Computed properties of Zr3RuN4 (P-6m2)

This crystal was modelled from Zr3MoN4 (P-6m2; itself made from ZrN by substitution) by replacing Mo by Ru.

r2SCAN: meta-GGA DFT (VASP), gave the structure
PBE: plane-wave DFT (Quantum ESPRESSO), relaxed for itself
PET-OMAD-S: machine-learned potential, relaxed for itself

Computing times, on virtual CPUs of a shared server
Method | k-points | One run
r2SCAN (VASP) | 15×15×4 | not given
r2SCAN (GPAW) | 15×15×4 | 5.5 min on 8 CPUs
PBE (Quantum ESPRESSO) | 15×15×4 | not given
PET-OMAD-S | n/a | under 1 s on 1 CPU
One run is the wall time to compute the 8-atom cell from scratch, at fixed geometry with those k-points, plus any analysis of its bands, orbitals and charges, which differs between methods.

A machine-learned potential finds that this structure, once disturbed, distorts and gains at least 171 meV per atom. The density of states is a broadened average over interpolated bands, and can be 20% or more from the value at the Fermi level itself.

The crystal is hexagonal, P-6m2 (No. 187), with a = 3.158 Å, c = 10.732 Å. Its sites are N 2i (2/3, 1/3, 0.1206), 2i (2/3, 1/3, 0.3727); Zr 2h (1/3, 2/3, 0.2407), 1b (0, 0, 1/2); Ru 1a (0, 0, 0).

Property | Method and value
Formation energy (eV/atom) | r2SCAN gives −1.132, PBE gives −0.940, PET-OMAD-S gives −1.147
Volume per atom (Å³) | r2SCAN gives 11.59, PBE gives 11.63, PET-OMAD-S gives 11.18
Density of states at E_F (states/eV per atom) | r2SCAN gives 0.50, PBE gives 0.56

It has no band gap in r2SCAN, and the states at the Fermi level are mainly Ru d and Zr d.

At 0 K, PET-OMAD-S finds it unstable, with imaginary vibration at the zone centre (down to 285i cm⁻¹).